Relaxed structures: Cu3Nb2O8

In Cu3Nb2O8, every Cu atom was replaced by Co or Pd. Each began in the structure of Cu3Nb2O8, and the atoms and the lattice relaxed within its symmetry.

Co3Nb2O8 (P-1), spin-polarized, relaxed in PBEsol:
{"group": "P-1", "cell": {"a": 4.97, "b": 5.681, "c": 5.743, "alpha": 107.93, "beta": 92.04, "gamma": 114.64}, "sites": [["Co", "1a", 0, 0, 0], ["Co", "2i", 0.4818, 0.9672, 0.262], ["Nb", "2i", 0.2243, 0.4547, 0.6659], ["O", "2i", 0.0314, 0.7618, 0.1819], ["O", "2i", 0.0533, 0.7325, 0.6705], ["O", "2i", 0.4557, 0.2291, 0.0705], ["O", "2i", 0.4675, 0.2683, 0.5525]]}

Co3Nb2O8 (P-1), spin-polarized, relaxed in HSE12s:
{"group": "P-1", "cell": {"a": 5.096, "b": 5.675, "c": 5.942, "alpha": 108.04, "beta": 92.29, "gamma": 116.58}, "sites": [["Co", "1a", 0, 0, 0], ["Co", "2i", 0.4656, 0.9317, 0.2404], ["Nb", "2i", 0.2264, 0.4492, 0.65], ["O", "2i", 0.0145, 0.7565, 0.1905], ["O", "2i", 0.0663, 0.7336, 0.6661], ["O", "2i", 0.4617, 0.2305, 0.0881], ["O", "2i", 0.466, 0.2735, 0.5514]]}

Co3Nb2O8 (P-1), spin-polarized, relaxed in HSE06:
{"group": "P-1", "cell": {"a": 5.099, "b": 5.69, "c": 5.95, "alpha": 108.08, "beta": 92.38, "gamma": 116.36}, "sites": [["Co", "1a", 0, 0, 0], ["Co", "2i", 0.4673, 0.935, 0.2414], ["Nb", "2i", 0.2255, 0.4481, 0.6513], ["O", "2i", 0.0164, 0.7574, 0.1895], ["O", "2i", 0.0655, 0.7337, 0.6667], ["O", "2i", 0.4606, 0.2306, 0.0864], ["O", "2i", 0.4655, 0.272, 0.5515]]}

Pd3Nb2O8 (P-1), relaxed in PBEsol:
{"group": "P-1", "cell": {"a": 5.055, "b": 5.482, "c": 6.732, "alpha": 83.17, "beta": 81.77, "gamma": 69.87}, "sites": [["Nb", "2i", 0.2212, 0.5249, 0.6523], ["O", "2i", 0.159, 0.3103, 0.409], ["O", "2i", 0.1735, 0.2479, 0.8442], ["O", "2i", 0.2898, 0.7394, 0.8278], ["O", "2i", 0.3782, 0.7127, 0.406], ["Pd", "1a", 0, 0, 0], ["Pd", "2i", 0.4773, 0.0258, 0.2759]]}

Pd3Nb2O8 (P-1), relaxed in HSE12s:
{"group": "P-1", "cell": {"a": 5.124, "b": 5.49, "c": 6.787, "alpha": 80.96, "beta": 80.34, "gamma": 70.37}, "sites": [["Nb", "2i", 0.2142, 0.5355, 0.6452], ["O", "2i", 0.1567, 0.3156, 0.4028], ["O", "2i", 0.1863, 0.2388, 0.8314], ["O", "2i", 0.2653, 0.737, 0.8236], ["O", "2i", 0.3858, 0.7125, 0.4061], ["Pd", "1a", 0, 0, 0], ["Pd", "2i", 0.4838, 0.0334, 0.2789]]}

Pd3Nb2O8 (P-1), relaxed in HSE06:
{"group": "P-1", "cell": {"a": 5.14, "b": 5.511, "c": 6.835, "alpha": 81.13, "beta": 80.14, "gamma": 70.4}, "sites": [["Nb", "2i", 0.2136, 0.5365, 0.6451], ["O", "2i", 0.1568, 0.3144, 0.4024], ["O", "2i", 0.1829, 0.2406, 0.8308], ["O", "2i", 0.266, 0.7381, 0.823], ["O", "2i", 0.3858, 0.7115, 0.4053], ["Pd", "1a", 0, 0, 0], ["Pd", "2i", 0.4848, 0.0313, 0.2796]]}

Pd3Nb2O8 (P-1), held on the lattice of Cu3Nb2O8, relaxed in r2SCAN (doubtful: two programs disagree under PBEsol):
{"group": "P-1", "cell": {"a": 5.185, "b": 5.468, "c": 6.037, "alpha": 73.07, "beta": 82.62, "gamma": 66.15}, "sites": [["Nb", "2i", 0.2193, 0.546, 0.6504], ["O", "2i", 0.1647, 0.3274, 0.4064], ["O", "2i", 0.2329, 0.2126, 0.8828], ["O", "2i", 0.2845, 0.7115, 0.8553], ["O", "2i", 0.3599, 0.736, 0.3678], ["Pd", "1a", 0, 0, 0], ["Pd", "2i", 0.4683, 0.0649, 0.2562]]}

Pd3Nb2O8 (P-1), held on the lattice of Cu3Nb2O8, relaxed in PBEsol (doubtful: two programs disagree under PBEsol):
{"group": "P-1", "cell": {"a": 5.185, "b": 5.431, "c": 6.006, "alpha": 73.48, "beta": 82.41, "gamma": 66.36}, "sites": [["Nb", "2i", 0.2191, 0.5449, 0.6506], ["O", "2i", 0.1644, 0.327, 0.4084], ["O", "2i", 0.2357, 0.2121, 0.8904], ["O", "2i", 0.2869, 0.7146, 0.855], ["O", "2i", 0.3597, 0.7339, 0.3662], ["Pd", "1a", 0, 0, 0], ["Pd", "2i", 0.4678, 0.0626, 0.2589]]}

Pd3Nb2O8 (P-1), held on the lattice of Cu3Nb2O8, relaxed in HSE12s:
{"group": "P-1", "cell": {"a": 5.171, "b": 5.438, "c": 6.032, "alpha": 72.95, "beta": 82.86, "gamma": 66.27}, "sites": [["Nb", "2i", 0.2213, 0.5408, 0.6475], ["O", "2i", 0.1625, 0.3313, 0.401], ["O", "2i", 0.2341, 0.2073, 0.8736], ["O", "2i", 0.2726, 0.7152, 0.8469], ["O", "2i", 0.3626, 0.7373, 0.3728], ["Pd", "1a", 0, 0, 0], ["Pd", "2i", 0.468, 0.0696, 0.2545]]}

Pd3Nb2O8 (P-1), held on the lattice of Cu3Nb2O8, relaxed in HSE06:
{"group": "P-1", "cell": {"a": 5.186, "b": 5.453, "c": 6.086, "alpha": 73.26, "beta": 82.46, "gamma": 66.48}, "sites": [["Nb", "2i", 0.2199, 0.5431, 0.6479], ["O", "2i", 0.1622, 0.3292, 0.4017], ["O", "2i", 0.2318, 0.2109, 0.8735], ["O", "2i", 0.2751, 0.7164, 0.8469], ["O", "2i", 0.3632, 0.7348, 0.3724], ["Pd", "1a", 0, 0, 0], ["Pd", "2i", 0.4686, 0.0656, 0.2557]]}
